Computed properties of Ag2SnCl6 (P4/mnc)

Ag2SnCl6 was derived from K2SnCl6 (P4/mnc) by replacing K by Ag.

Method
We optimised the atoms and lattice with plane-wave PBE in VASP, keeping the symmetry. We then ran the hybrid PBE0 (VASP) on the result. For comparison we relaxed it with the machine-learned potential MACE-MPA-0.

Computing times, on virtual CPUs of a shared server
Method | k-points | One run
PBE (VASP) | 3×3×2 | not given
rSCAN (GPAW) | 3×3×2 | 21 min on 8 CPUs
PBE0 (VASP) | 2×2×1 | not given
MACE-MPA-0 | n/a | under 1 s on 1 CPU
One run is the wall time to compute the 18-atom cell from scratch, at fixed geometry with those k-points, plus any analysis of its bands, orbitals and charges, which differs between methods.

An atom moved by 0.9 Å as the cell relaxed, so its bonds may not be those that it was built with. The cell's proportions changed by 48% as it relaxed. A machine-learned potential finds that this structure, once disturbed, distorts and gains at least 21 meV per atom.

Properties
Method | Band gap (eV) | Formation energy (eV/atom) | Volume per atom (Å³) | Harmonic-mean electron mass (m_e)
PBE | 1.25 | −0.720 | 29.83 | 0.447
PBE0 | 3.35 | n/a | n/a | n/a
MACE-MPA-0 | n/a | −0.826 | 29.59 | n/a

In PBE the gap is direct; the valence edge is mainly Ag d and Cl p; the conduction edge is mainly Cl p and Sn s.

Stability
At 0 K, MACE-MPA-0 finds a vibration that is very soft or unstable.

Structure
The crystal is tetragonal (P4/mnc). Its primitive cell in extended XYZ format, in Å:
18
Lattice="0 8.1638 0 0 0 8.1638 8.0563 0 0" pbc="T T T"
Cl 1.649 4.082 4.082
Cl 0 5.685 7.553
Cl 0 0.611 5.685
Cl 5.677 0 0
Cl 0 2.479 0.611
Cl 4.028 3.471 1.603
Cl 4.028 4.693 6.561
Cl 4.028 1.603 4.693
Cl 6.407 4.082 4.082
Cl 4.028 6.561 3.471
Cl 2.379 0 0
Cl 0 7.553 2.479
Ag 2.014 0 4.082
Ag 6.042 0 4.082
Ag 6.042 4.082 0
Ag 2.014 4.082 0
Sn 4.028 4.082 4.082
Sn 0 0 0